Relaxed structures: CsAlTe2

Hydrostatic pressure was applied to CsAlTe2. The atoms and the lattice relaxed at each pressure.

CsAlTe2 (Immm), unstable to distortion according to a learned potential, relaxed in PBEsol (GPAW):
{"group": "Immm", "cell": {"a": 6.474, "b": 7.909, "c": 12.56}, "sites": [["Al", "4e", 0.2466, 0, 0], ["Cs", "4i", 0, 0, 0.3115], ["Te", "4g", 0, 0.262, 0], ["Te", "4j", 0, 0.5, 0.3363]]}

CsAlTe2 (Immm), unstable to distortion according to a learned potential, relaxed in r2SCAN (VASP):
{"group": "Immm", "cell": {"a": 6.521, "b": 8.095, "c": 12.97}, "sites": [["Al", "4e", 0.2464, 0, 0], ["Cs", "4i", 0, 0, 0.3147], ["Te", "4g", 0, 0.255, 0], ["Te", "4j", 0, 0.5, 0.3421]]}

CsAlTe2 (Immm), at 2 GPa, relaxed in HSE06 (VASP):
{"group": "Immm", "cell": {"a": 6.357, "b": 7.791, "c": 12.04}, "sites": [["Al", "4e", 0.2472, 0, 0], ["Cs", "4i", 0, 0, 0.3232], ["Te", "4g", 0, 0.2645, 0], ["Te", "4j", 0, 0.5, 0.3301]]}

CsAlTe2 (Immm), at 2 GPa, relaxed in PBEsol (GPAW):
{"group": "Immm", "cell": {"a": 6.278, "b": 7.669, "c": 11.641}, "sites": [["Al", "4e", 0.2476, 0, 0], ["Cs", "4i", 0, 0, 0.326], ["Te", "4g", 0, 0.2714, 0], ["Te", "4j", 0, 0.5, 0.3224]]}

CsAlTe2 (Immm), at 2 GPa, relaxed in r2SCAN (VASP):
{"group": "Immm", "cell": {"a": 6.337, "b": 7.82, "c": 11.995}, "sites": [["Al", "4e", 0.2472, 0, 0], ["Cs", "4i", 0, 0, 0.3272], ["Te", "4g", 0, 0.2648, 0], ["Te", "4j", 0, 0.5, 0.3287]]}

CsAlTe2 (Immm), at 4 GPa, relaxed in HSE06 (VASP):
{"group": "Immm", "cell": {"a": 6.239, "b": 7.626, "c": 11.513}, "sites": [["Al", "4e", 0.2478, 0, 0], ["Cs", "4i", 0, 0, 0.3287], ["Te", "4g", 0, 0.2698, 0], ["Te", "4j", 0, 0.5, 0.3222]]}

CsAlTe2 (Immm), at 4 GPa, relaxed in PBEsol (GPAW):
{"group": "Immm", "cell": {"a": 6.168, "b": 7.527, "c": 11.226}, "sites": [["Al", "4e", 0.2484, 0, 0], ["Cs", "4i", 0, 0, 0.3305], ["Te", "4g", 0, 0.2757, 0], ["Te", "4j", 0, 0.5, 0.3158]]}

CsAlTe2 (Immm), at 4 GPa, relaxed in r2SCAN (VASP):
{"group": "Immm", "cell": {"a": 6.231, "b": 7.659, "c": 11.534}, "sites": [["Al", "4e", 0.2477, 0, 0], ["Cs", "4i", 0, 0, 0.3313], ["Te", "4g", 0, 0.2696, 0], ["Te", "4j", 0, 0.5, 0.3219]]}

CsAlTe2 (Immm), at 6 GPa, relaxed in HSE06 (VASP):
{"group": "Immm", "cell": {"a": 6.153, "b": 7.506, "c": 11.19}, "sites": [["Al", "4e", 0.2484, 0, 0], ["Cs", "4i", 0, 0, 0.3313], ["Te", "4g", 0, 0.2733, 0], ["Te", "4j", 0, 0.5, 0.3172]]}

CsAlTe2 (Immm), at 6 GPa, relaxed in PBEsol (GPAW):
{"group": "Immm", "cell": {"a": 6.085, "b": 7.42, "c": 10.963}, "sites": [["Al", "4e", 0.2491, 0, 0], ["Cs", "4i", 0, 0, 0.3327], ["Te", "4g", 0, 0.2785, 0], ["Te", "4j", 0, 0.5, 0.3115]]}

CsAlTe2 (Immm), at 6 GPa, relaxed in r2SCAN (VASP):
{"group": "Immm", "cell": {"a": 6.15, "b": 7.539, "c": 11.238}, "sites": [["Al", "4e", 0.2482, 0, 0], ["Cs", "4i", 0, 0, 0.3332], ["Te", "4g", 0, 0.2728, 0], ["Te", "4j", 0, 0.5, 0.3175]]}

CsAlTe2 (Immm), at 8 GPa, relaxed in HSE06 (VASP):
{"group": "Immm", "cell": {"a": 6.08, "b": 7.41, "c": 10.961}, "sites": [["Al", "4e", 0.2488, 0, 0], ["Cs", "4i", 0, 0, 0.3329], ["Te", "4g", 0, 0.2758, 0], ["Te", "4j", 0, 0.5, 0.3136]]}

CsAlTe2 (Immm), at 8 GPa, relaxed in PBEsol (GPAW):
{"group": "Immm", "cell": {"a": 6.017, "b": 7.332, "c": 10.769}, "sites": [["Al", "4e", 0.2497, 0, 0], ["Cs", "4i", 0, 0, 0.334], ["Te", "4g", 0, 0.2804, 0], ["Te", "4j", 0, 0.5, 0.3084]]}

CsAlTe2 (Immm), at 8 GPa, relaxed in r2SCAN (VASP):
{"group": "Immm", "cell": {"a": 6.082, "b": 7.443, "c": 11.021}, "sites": [["Al", "4e", 0.2487, 0, 0], ["Cs", "4i", 0, 0, 0.3344], ["Te", "4g", 0, 0.2752, 0], ["Te", "4j", 0, 0.5, 0.3142]]}
